Relaxed structures: LiAl

In LiAl, every Al atom was replaced by Cd or In. Each began in the structure of LiAl, and the atoms and the lattice relaxed within its symmetry.

LiCd (Fd-3m), relaxed in PBE (GPAW):
{"group": "Fd-3m", "origin": 2, "cell": {"a": 6.718}, "sites": [["Cd", "8b", 0.125, 0.125, 0.625], ["Li", "8a", 0.125, 0.125, 0.125]]}

LiIn (Fd-3m), unstable to distortion according to a learned potential, relaxed in PBE (GPAW):
{"group": "Fd-3m", "origin": 2, "cell": {"a": 6.874}, "sites": [["In", "8b", 0.125, 0.125, 0.625], ["Li", "8a", 0.125, 0.125, 0.125]]}

LiCd (Fd-3m), held on the lattice of LiAl, relaxed in PBE (GPAW):
{"group": "Fd-3m", "origin": 2, "cell": {"a": 6.366}, "sites": [["Cd", "8b", 0.125, 0.125, 0.625], ["Li", "8a", 0.125, 0.125, 0.125]]}
